Relaxed structures: HfSTe

The amount of Br in a sheet of HfSTe was varied, by putting it in place of one S atom in cells of 36, 24 and 12 atoms. In each cell the atoms and the in-plane lattice relaxed.

A sheet of HfSTe, relaxed in r2SCAN (VASP):
6
Lattice="3.8309 0 0 0 6.5817 0 0 0 16.6752" pbc="T T F"
Te 2.873 2.764 6.524
S 0.958 5.993 6.998
Hf 0.958 1.555 8.342
Hf 2.873 5.027 8.333
S 2.873 0.589 9.677
Te 0.958 3.818 10.151

A sheet of HfSTe, relaxed in PBEsol (VASP):
6
Lattice="3.7404 0 0 0 6.4582 0 0 0 16.6752" pbc="T T F"
Te 2.805 2.716 6.498
S 0.935 5.881 6.964
Hf 0.935 1.525 8.347
Hf 2.805 4.933 8.328
S 2.805 0.577 9.711
Te 0.935 3.742 10.177

Br substituting for S in a sheet of HfSTe, 8.33% Br, relaxed in r2SCAN (VASP):
36
Lattice="0 -13.1553 0 11.4899 6.5777 0 0 0 16.6752" pbc="T T F"
Te 2.872 -10.438 6.541
Te 2.872 -3.862 6.493
Te 6.69 -3.815 6.525
Te 10.483 -3.803 6.48
Te 6.752 2.775 6.48
Te 10.545 2.762 6.525
S 0.949 -7.173 6.978
S 4.796 -7.173 6.978
S 8.622 -7.16 6.984
S 0.995 -0.573 7.041
S 4.75 -0.573 7.041
S 8.613 -0.583 6.984
Hf 0.816 -11.52 8.265
Hf 2.872 -8.134 8.302
Hf 6.726 -8.103 8.327
Hf 2.872 -1.706 8.281
Hf 6.7 -1.54 8.337
Hf 10.509 -1.526 8.327
Hf 4.929 1.635 8.265
Hf 10.534 5.038 8.337
Hf 0.952 -5.058 8.356
Hf 4.793 -5.058 8.356
Hf 8.578 -5.014 8.352
Hf 8.657 1.564 8.352
S 2.872 -6.015 9.687
S 6.698 -5.993 9.711
S 10.514 -5.967 9.68
S 6.721 0.611 9.68
S 10.537 0.585 9.711
Br 2.872 0.575 9.91
Te 0.946 -9.343 10.128
Te 4.799 -9.343 10.128
Te 0.959 -2.777 10.15
Te 4.786 -2.777 10.15
Te 8.606 -2.748 10.155
Te 8.628 3.83 10.155

Br substituting for S in a sheet of HfSTe, 8.33% Br, relaxed in PBEsol (VASP):
36
Lattice="0 -12.9062 0 11.2241 6.4531 0 0 0 16.6752" pbc="T T F"
Te 2.806 -10.231 6.508
Te 2.806 -3.79 6.471
Te 6.534 -3.741 6.502
Te 10.238 -3.722 6.463
Te 6.598 2.731 6.463
Te 10.303 2.712 6.502
S 0.926 -7.037 6.947
S 4.686 -7.037 6.947
S 8.424 -7.022 6.953
S 0.971 -0.563 7
S 4.641 -0.563 7
S 8.412 -0.568 6.953
Hf 0.811 -11.308 8.273
Hf 2.806 -7.983 8.298
Hf 6.572 -7.957 8.325
Hf 2.806 -1.665 8.281
Hf 6.542 -1.511 8.33
Hf 10.264 -1.504 8.325
Hf 4.801 1.599 8.273
Hf 10.294 4.942 8.33
Hf 0.934 -4.966 8.36
Hf 4.679 -4.966 8.36
Hf 8.383 -4.92 8.358
Hf 8.453 1.533 8.358
S 2.806 -5.905 9.722
S 6.544 -5.879 9.742
S 10.275 -5.853 9.711
S 6.561 0.6 9.711
S 10.293 0.574 9.742
Br 2.806 0.568 9.916
Te 0.926 -9.167 10.157
Te 4.686 -9.167 10.157
Te 0.936 -2.725 10.176
Te 4.676 -2.725 10.176
Te 8.406 -2.696 10.183
Te 8.43 3.757 10.183

Br substituting for S in a sheet of HfSTe, 12.5% Br, relaxed in r2SCAN (VASP):
24
Lattice="7.6632 6.5764 0 -7.6632 6.5764 0 0 0 16.6752" pbc="T T F"
Te 2.874 2.719 6.535
Te -1.011 2.776 6.487
Te 2.874 9.292 6.493
Te -0.905 9.353 6.487
S -6.664 6.011 7.031
S -2.915 6.011 7.031
S 0.952 5.982 6.977
S 4.796 5.982 6.977
Hf 0.825 1.647 8.265
Hf -4.79 4.879 8.285
Hf 2.874 5.02 8.3
Hf -0.981 5.059 8.329
Hf -2.741 8.224 8.265
Hf -0.935 11.636 8.329
Hf 0.977 8.092 8.366
Hf 4.77 8.092 8.366
S 2.874 7.134 9.71
S -0.95 7.18 9.699
S 6.697 7.18 9.699
Br -4.79 7.158 9.911
Te -2.876 3.81 10.149
Te 0.944 3.816 10.131
Te -2.86 10.393 10.131
Te 0.96 10.387 10.149

Br substituting for S in a sheet of HfSTe, 12.5% Br, relaxed in PBEsol (VASP):
24
Lattice="7.4953 6.4493 0 -7.4953 6.4493 0 0 0 16.6752" pbc="T T F"
Te -0.994 2.728 6.468
Te 2.811 2.675 6.504
Te 2.811 9.109 6.474
Te -0.88 9.177 6.468
S 0.93 5.867 6.949
S 4.692 5.867 6.949
S -6.517 5.891 6.995
S -2.852 5.891 6.995
Hf 0.818 1.611 8.272
Hf -4.685 4.794 8.286
Hf 2.811 4.921 8.298
Hf -0.962 4.956 8.325
Hf -2.692 8.06 8.272
Hf -0.912 11.405 8.325
Hf 0.956 7.937 8.371
Hf 4.665 7.937 8.371
S -0.935 7.043 9.725
S 2.811 6.994 9.741
S 6.556 7.043 9.725
Br -4.685 7.024 9.917
Te -2.812 3.736 10.178
Te 0.923 3.741 10.158
Te -2.797 10.19 10.158
Te 0.938 10.185 10.178

Br substituting for S in a sheet of HfSTe, 25% Br, relaxed in r2SCAN (VASP):
12
Lattice="-3.8238 6.5761 0 -3.8238 -6.5761 0 0 0 16.6752" pbc="T T F"
Te -4.78 -3.823 6.425
Te -4.78 2.735 6.544
S -6.663 -0.57 7.001
S -2.896 -0.57 7.001
Hf -2.956 -4.971 8.286
Hf -4.78 -1.649 8.279
Hf -0.956 -1.529 8.319
Hf -2.78 1.605 8.286
S -0.956 0.59 9.694
Br -4.78 0.56 9.954
Te -2.87 -2.765 10.131
Te -2.866 3.811 10.131

Br substituting for S in a sheet of HfSTe, 25% Br, relaxed in PBEsol (VASP):
12
Lattice="-3.7405 6.4513 0 -3.7405 -6.4513 0 0 0 16.6752" pbc="T T F"
Te -4.676 -3.747 6.418
Te -4.676 2.684 6.514
S -6.519 -0.557 6.965
S -2.832 -0.557 6.965
Hf -2.882 -4.881 8.295
Hf -4.676 -1.613 8.28
Hf -0.935 -1.501 8.313
Hf -2.729 1.57 8.295
S -0.935 0.575 9.724
Br -4.676 0.55 9.967
Te -2.806 -2.712 10.157
Te -2.804 3.739 10.157
